Tetragonal NbTiPt6 from first principles

This crystal was built from NbCrPt6 (P4/mmm) by replacing Cr by Ti.

PBEsol: plane-wave DFT (GPAW), gave the structure
MACE-MPA-0: machine-learned potential, relaxed for itself
r2SCAN: meta-GGA DFT (VASP), relaxed for itself

Computing times, on virtual CPUs of a shared Intel Xeon server
Method | k-points | One run
PBEsol (GPAW) | 9×9×5 | 2.4 min on 4 CPUs
r2SCAN (VASP) | 9×9×5 | not given
MVS (VASP) | 9×9×5 | not given
MACE-MPA-0 | n/a | under 1 s on 1 CPU
PBEsol+DMFT (w2dynamics) | 10×10×6 | not given
One run is the wall time to compute the 8-atom cell from scratch, at fixed geometry with those k-points, plus any analysis of its bands, orbitals and charges, which differs between methods. DMFT's k-points and times are for primitive cells, which can have fewer atoms, and one run covers its bands and all the iterations of its loop.

The density of states is a broadened average over interpolated bands, and can be 20% or more from the value at the Fermi level itself.

Formation energy (eV/atom): PBEsol gives −0.704, MACE-MPA-0 gives −0.694, r2SCAN gives −0.746
Volume per atom (Å³): PBEsol gives 15.14, MACE-MPA-0 gives 15.66, r2SCAN gives 15.42
Bulk modulus (GPa): MACE-MPA-0 gives 247
Density of states at E_F (states/eV per atom): PBEsol gives 1.11, r2SCAN gives 1.02

It has no band gap in PBEsol, and the states at the Fermi level are mainly Pt d, Ti d and Nb d. Dynamical mean-field theory (PBEsol+DMFT in w2dynamics; U = 3 eV and J = 0.48 eV on Nb d; U = 3.7 eV and J = 0.57 eV on Ti d) describes the paramagnet at 600 K. Such results depend on U and J. The paramagnet is a Fermi liquid. It has a mass enhancement of 1.2 and no large unscreened d moment.

At 0 K, MACE-MPA-0 finds no imaginary vibration in a supercell of 32 atoms.

The crystal is tetragonal (P4/mmm). Its primitive cell in JSON:
{"lattice_angstrom": [[3.9256, 0.0, 0.0], [0.0, 3.9256, 0.0], [0.0, 0.0, 7.8587]], "species": ["Ti", "Nb", "Pt", "Pt", "Pt", "Pt", "Pt", "Pt"], "fractional": [[0.0, 0.0, 0.5], [0.0, 0.0, 0.0], [0.5, 0.5, 0.0], [0.5, 0.5, 0.5], [0.0, 0.5, 0.2515], [0.0, 0.5, 0.7485], [0.5, 0.0, 0.2515], [0.5, 0.0, 0.7485]]}